Ti3HfIn2 (P4/mmm)

Ti3HfIn2 was modelled from Ti3TaIn2 (P4/mmm) by replacing Ta by Hf.

Our DFT code relaxed the cell in r2SCAN, with our DFT code's soft PAW datasets, plane waves to 500 eV, Gaussian smearing of 0.1 eV. A copy was also relaxed with PBEsol (our DFT code).

Computing times, on virtual CPUs of a shared AMD EPYC server
Method | k-points | One run
r2SCAN (our DFT code) | 11×11×4 | 36 s on 1 CPU
PBEsol (our DFT code) | 11×11×4 | 27 s on 1 CPU
r2SCAN+SOC (our DFT code) | 11×11×4 | 74 s on 1 CPU
r2SCAN-L (VASP) | 11×11×4 | not given
HSE06 (our DFT code) | 9×9×3 | 31 s on 4 CPUs
HISS (our DFT code) | 9×9×3 | 34 s on 4 CPUs
One run is the wall time to compute the 6-atom cell from scratch, at fixed geometry with those k-points, plus any analysis of its bands, orbitals and charges, which differs between methods.

The cell's proportions changed by 39% as it relaxed. The plasma energy is the unscreened one, from the bands' slopes on the Fermi surface, which was sampled on a fine grid of its own, and not on the k-mesh. It is not the plasmon's energy, which is shifted by transitions between bands. Among metals that have been measured, Drude fits to optical data mostly come within 10% of such values for simple and noble metals. They are up to about 40% lower for transition metals and their compounds, and lower still for strongly correlated ones. The mean over directions is a root mean square, and can be far from the value in any one direction: here the values in the basal plane and along c differ by a factor of up to 1.7. Spin-orbit coupling can matter with Hf: in tests on metals with 5d elements, it lowered the plasma energy by 5% typically and 17% at most. The resistivity is only the part that phonons cause in a perfect, ordered crystal, by the Boltzmann equation with harmonic phonons and no thermal expansion. In tests, half of 74 compounds measured 1.1 to 2 times r2SCAN's value, or 1.2 to 2.1 times PBEsol's, in part from their defects. A quarter measured more, carbides often several times as much, and a few about a third less than was computed. Spin-orbit coupling is left out, and can matter with Hf: in tests with Ta, W, Re, Ir and Pt, leaving it out put the resistivity 4 to 36% low. The mean over directions is the inverse of the mean conductivity, and is near a polycrystal's value.

Property | Method and value
Formation energy (eV/atom) | r2SCAN gives −0.171, PBEsol gives −0.145
Volume per atom (Å³) | r2SCAN gives 19.40, PBEsol gives 18.84
Resistivity from phonons at 300 K (mean over directions), in μΩ cm | r2SCAN gives 28.9, PBEsol gives 31.5
Drude plasma energy (mean over directions), in eV | r2SCAN gives 3.63, PBEsol gives 3.65

It has no band gap in r2SCAN, and the states at the Fermi level are mainly Ti d. It has none in HSE06 or HISS either.

At 0 K, r2SCAN finds no imaginary vibration in a supercell of 192 atoms.

The crystal is tetragonal (P4/mmm). Its primitive cell in extended XYZ format, in Å:
6
Lattice="3.0097 0 0 0 3.0097 0 0 0 12.8511" pbc="T T T"
Ti 0 0 0
Ti 0 0 4.289
Ti 0 0 8.562
In 1.505 1.505 2.101
In 1.505 1.505 10.75
Hf 1.505 1.505 6.426